Relaxed structures: TaMoCN

Biaxial strain was applied to TaMoCN in the (0001) plane. Positive strain is tensile. The atoms and the rest of the lattice relaxed, so that the only stress is the imposed one.

TaMoCN (P3m1), relaxed in r2SCAN (VASP):
{"group": "P3m1", "cell": {"a": 2.935, "c": 22.992}, "sites": [["C", "1a", 0, 0, 0.31], ["C", "1a", 0, 0, 0.8105], ["C", "1c", "2/3", "1/3", 0.0679], ["C", "1c", "2/3", "1/3", 0.5602], ["Mo", "1b", "1/3", "2/3", 0.1267], ["Mo", "1b", "1/3", "2/3", 0.2506], ["Mo", "1b", "1/3", "2/3", 0.5004], ["Mo", "1b", "1/3", "2/3", 0.7505], ["N", "1a", 0, 0, 0.4368], ["N", "1a", 0, 0, 0.9387], ["N", "1c", "2/3", "1/3", 0.1857], ["N", "1c", "2/3", "1/3", 0.687], ["Ta", "1b", "1/3", "2/3", 0.0021], ["Ta", "1b", "1/3", "2/3", 0.3744], ["Ta", "1b", "1/3", "2/3", 0.6245], ["Ta", "1b", "1/3", "2/3", 0.8741]]}

TaMoCN (P3m1), relaxed in PBEsol (VASP):
{"group": "P3m1", "cell": {"a": 2.915, "c": 22.892}, "sites": [["C", "1a", 0, 0, 0.3099], ["C", "1a", 0, 0, 0.8104], ["C", "1c", "2/3", "1/3", 0.0681], ["C", "1c", "2/3", "1/3", 0.5601], ["Mo", "1b", "1/3", "2/3", 0.127], ["Mo", "1b", "1/3", "2/3", 0.2503], ["Mo", "1b", "1/3", "2/3", 0.5002], ["Mo", "1b", "1/3", "2/3", 0.7503], ["N", "1a", 0, 0, 0.4368], ["N", "1a", 0, 0, 0.9384], ["N", "1c", "2/3", "1/3", 0.1859], ["N", "1c", "2/3", "1/3", 0.687], ["Ta", "1b", "1/3", "2/3", 0.0021], ["Ta", "1b", "1/3", "2/3", 0.3745], ["Ta", "1b", "1/3", "2/3", 0.6246], ["Ta", "1b", "1/3", "2/3", 0.8744]]}

TaMoCN (P3m1), -1% biaxial strain in the (0001) plane, relaxed in r2SCAN (VASP):
{"group": "P3m1", "cell": {"a": 2.906, "c": 23.098}, "sites": [["C", "1a", 0, 0, 0.3099], ["C", "1a", 0, 0, 0.8104], ["C", "1c", "2/3", "1/3", 0.068], ["C", "1c", "2/3", "1/3", 0.5601], ["Mo", "1b", "1/3", "2/3", 0.1266], ["Mo", "1b", "1/3", "2/3", 0.2505], ["Mo", "1b", "1/3", "2/3", 0.5004], ["Mo", "1b", "1/3", "2/3", 0.7505], ["N", "1a", 0, 0, 0.4369], ["N", "1a", 0, 0, 0.9386], ["N", "1c", "2/3", "1/3", 0.1857], ["N", "1c", "2/3", "1/3", 0.687], ["Ta", "1b", "1/3", "2/3", 0.0021], ["Ta", "1b", "1/3", "2/3", 0.3744], ["Ta", "1b", "1/3", "2/3", 0.6245], ["Ta", "1b", "1/3", "2/3", 0.8742]]}

TaMoCN (P3m1), -1% biaxial strain in the (0001) plane, relaxed in PBEsol (VASP):
{"group": "P3m1", "cell": {"a": 2.885, "c": 23.0}, "sites": [["C", "1a", 0, 0, 0.3098], ["C", "1a", 0, 0, 0.8103], ["C", "1c", "2/3", "1/3", 0.0682], ["C", "1c", "2/3", "1/3", 0.5601], ["Mo", "1b", "1/3", "2/3", 0.1269], ["Mo", "1b", "1/3", "2/3", 0.2502], ["Mo", "1b", "1/3", "2/3", 0.5002], ["Mo", "1b", "1/3", "2/3", 0.7503], ["N", "1a", 0, 0, 0.4369], ["N", "1a", 0, 0, 0.9384], ["N", "1c", "2/3", "1/3", 0.1858], ["N", "1c", "2/3", "1/3", 0.6871], ["Ta", "1b", "1/3", "2/3", 0.0021], ["Ta", "1b", "1/3", "2/3", 0.3745], ["Ta", "1b", "1/3", "2/3", 0.6247], ["Ta", "1b", "1/3", "2/3", 0.8745]]}

TaMoCN (P3m1), -0.5% biaxial strain in the (0001) plane, relaxed in r2SCAN (VASP):
{"group": "P3m1", "cell": {"a": 2.921, "c": 23.044}, "sites": [["C", "1a", 0, 0, 0.31], ["C", "1a", 0, 0, 0.8104], ["C", "1c", "2/3", "1/3", 0.0679], ["C", "1c", "2/3", "1/3", 0.5602], ["Mo", "1b", "1/3", "2/3", 0.1266], ["Mo", "1b", "1/3", "2/3", 0.2505], ["Mo", "1b", "1/3", "2/3", 0.5004], ["Mo", "1b", "1/3", "2/3", 0.7505], ["N", "1a", 0, 0, 0.4368], ["N", "1a", 0, 0, 0.9387], ["N", "1c", "2/3", "1/3", 0.1857], ["N", "1c", "2/3", "1/3", 0.687], ["Ta", "1b", "1/3", "2/3", 0.0021], ["Ta", "1b", "1/3", "2/3", 0.3744], ["Ta", "1b", "1/3", "2/3", 0.6245], ["Ta", "1b", "1/3", "2/3", 0.8742]]}

TaMoCN (P3m1), -0.5% biaxial strain in the (0001) plane, relaxed in PBEsol (VASP):
{"group": "P3m1", "cell": {"a": 2.9, "c": 22.946}, "sites": [["C", "1a", 0, 0, 0.3099], ["C", "1a", 0, 0, 0.8104], ["C", "1c", "2/3", "1/3", 0.0681], ["C", "1c", "2/3", "1/3", 0.5601], ["Mo", "1b", "1/3", "2/3", 0.1269], ["Mo", "1b", "1/3", "2/3", 0.2503], ["Mo", "1b", "1/3", "2/3", 0.5002], ["Mo", "1b", "1/3", "2/3", 0.7503], ["N", "1a", 0, 0, 0.4368], ["N", "1a", 0, 0, 0.9384], ["N", "1c", "2/3", "1/3", 0.1858], ["N", "1c", "2/3", "1/3", 0.687], ["Ta", "1b", "1/3", "2/3", 0.0021], ["Ta", "1b", "1/3", "2/3", 0.3745], ["Ta", "1b", "1/3", "2/3", 0.6246], ["Ta", "1b", "1/3", "2/3", 0.8744]]}

TaMoCN (P3m1), +0.5% biaxial strain in the (0001) plane, relaxed in r2SCAN (VASP):
{"group": "P3m1", "cell": {"a": 2.95, "c": 22.939}, "sites": [["C", "1a", 0, 0, 0.31], ["C", "1a", 0, 0, 0.8105], ["C", "1c", "2/3", "1/3", 0.0678], ["C", "1c", "2/3", "1/3", 0.5602], ["Mo", "1b", "1/3", "2/3", 0.1267], ["Mo", "1b", "1/3", "2/3", 0.2506], ["Mo", "1b", "1/3", "2/3", 0.5004], ["Mo", "1b", "1/3", "2/3", 0.7505], ["N", "1a", 0, 0, 0.4368], ["N", "1a", 0, 0, 0.9388], ["N", "1c", "2/3", "1/3", 0.1858], ["N", "1c", "2/3", "1/3", 0.687], ["Ta", "1b", "1/3", "2/3", 0.0021], ["Ta", "1b", "1/3", "2/3", 0.3744], ["Ta", "1b", "1/3", "2/3", 0.6244], ["Ta", "1b", "1/3", "2/3", 0.8741]]}

TaMoCN (P3m1), +0.5% biaxial strain in the (0001) plane, relaxed in PBEsol (VASP):
{"group": "P3m1", "cell": {"a": 2.929, "c": 22.839}, "sites": [["C", "1a", 0, 0, 0.31], ["C", "1a", 0, 0, 0.8104], ["C", "1c", "2/3", "1/3", 0.068], ["C", "1c", "2/3", "1/3", 0.5602], ["Mo", "1b", "1/3", "2/3", 0.127], ["Mo", "1b", "1/3", "2/3", 0.2503], ["Mo", "1b", "1/3", "2/3", 0.5002], ["Mo", "1b", "1/3", "2/3", 0.7503], ["N", "1a", 0, 0, 0.4368], ["N", "1a", 0, 0, 0.9384], ["N", "1c", "2/3", "1/3", 0.1859], ["N", "1c", "2/3", "1/3", 0.687], ["Ta", "1b", "1/3", "2/3", 0.0021], ["Ta", "1b", "1/3", "2/3", 0.3745], ["Ta", "1b", "1/3", "2/3", 0.6246], ["Ta", "1b", "1/3", "2/3", 0.8743]]}

TaMoCN (P3m1), +1% biaxial strain in the (0001) plane, relaxed in r2SCAN (VASP):
{"group": "P3m1", "cell": {"a": 2.965, "c": 22.888}, "sites": [["C", "1a", 0, 0, 0.31], ["C", "1a", 0, 0, 0.8105], ["C", "1c", "2/3", "1/3", 0.0677], ["C", "1c", "2/3", "1/3", 0.5602], ["Mo", "1b", "1/3", "2/3", 0.1267], ["Mo", "1b", "1/3", "2/3", 0.2506], ["Mo", "1b", "1/3", "2/3", 0.5004], ["Mo", "1b", "1/3", "2/3", 0.7505], ["N", "1a", 0, 0, 0.4368], ["N", "1a", 0, 0, 0.9388], ["N", "1c", "2/3", "1/3", 0.1858], ["N", "1c", "2/3", "1/3", 0.6869], ["Ta", "1b", "1/3", "2/3", 0.0021], ["Ta", "1b", "1/3", "2/3", 0.3744], ["Ta", "1b", "1/3", "2/3", 0.6244], ["Ta", "1b", "1/3", "2/3", 0.874]]}

TaMoCN (P3m1), +1% biaxial strain in the (0001) plane, relaxed in PBEsol (VASP):
{"group": "P3m1", "cell": {"a": 2.944, "c": 22.787}, "sites": [["C", "1a", 0, 0, 0.31], ["C", "1a", 0, 0, 0.8105], ["C", "1c", "2/3", "1/3", 0.068], ["C", "1c", "2/3", "1/3", 0.5602], ["Mo", "1b", "1/3", "2/3", 0.127], ["Mo", "1b", "1/3", "2/3", 0.2503], ["Mo", "1b", "1/3", "2/3", 0.5002], ["Mo", "1b", "1/3", "2/3", 0.7503], ["N", "1a", 0, 0, 0.4368], ["N", "1a", 0, 0, 0.9384], ["N", "1c", "2/3", "1/3", 0.1859], ["N", "1c", "2/3", "1/3", 0.6869], ["Ta", "1b", "1/3", "2/3", 0.0021], ["Ta", "1b", "1/3", "2/3", 0.3745], ["Ta", "1b", "1/3", "2/3", 0.6246], ["Ta", "1b", "1/3", "2/3", 0.8743]]}

TaMoCN (P3m1), +1% biaxial strain in the (0001) plane, other dimensions held, relaxed in r2SCAN (VASP):
{"group": "P3m1", "cell": {"a": 2.965, "c": 22.992}, "sites": [["C", "1a", 0, 0, 0.31], ["C", "1a", 0, 0, 0.8105], ["C", "1c", "2/3", "1/3", 0.0677], ["C", "1c", "2/3", "1/3", 0.5602], ["Mo", "1b", "1/3", "2/3", 0.1267], ["Mo", "1b", "1/3", "2/3", 0.2506], ["Mo", "1b", "1/3", "2/3", 0.5005], ["Mo", "1b", "1/3", "2/3", 0.7505], ["N", "1a", 0, 0, 0.4368], ["N", "1a", 0, 0, 0.9389], ["N", "1c", "2/3", "1/3", 0.1857], ["N", "1c", "2/3", "1/3", 0.6869], ["Ta", "1b", "1/3", "2/3", 0.0021], ["Ta", "1b", "1/3", "2/3", 0.3744], ["Ta", "1b", "1/3", "2/3", 0.6244], ["Ta", "1b", "1/3", "2/3", 0.874]]}

TaMoCN (P3m1), +1% biaxial strain in the (0001) plane, other dimensions held, relaxed in PBEsol (VASP):
{"group": "P3m1", "cell": {"a": 2.944, "c": 22.892}, "sites": [["C", "1a", 0, 0, 0.31], ["C", "1a", 0, 0, 0.8104], ["C", "1c", "2/3", "1/3", 0.068], ["C", "1c", "2/3", "1/3", 0.5602], ["Mo", "1b", "1/3", "2/3", 0.127], ["Mo", "1b", "1/3", "2/3", 0.2504], ["Mo", "1b", "1/3", "2/3", 0.5003], ["Mo", "1b", "1/3", "2/3", 0.7504], ["N", "1a", 0, 0, 0.4367], ["N", "1a", 0, 0, 0.9385], ["N", "1c", "2/3", "1/3", 0.1858], ["N", "1c", "2/3", "1/3", 0.6869], ["Ta", "1b", "1/3", "2/3", 0.0021], ["Ta", "1b", "1/3", "2/3", 0.3745], ["Ta", "1b", "1/3", "2/3", 0.6246], ["Ta", "1b", "1/3", "2/3", 0.8743]]}
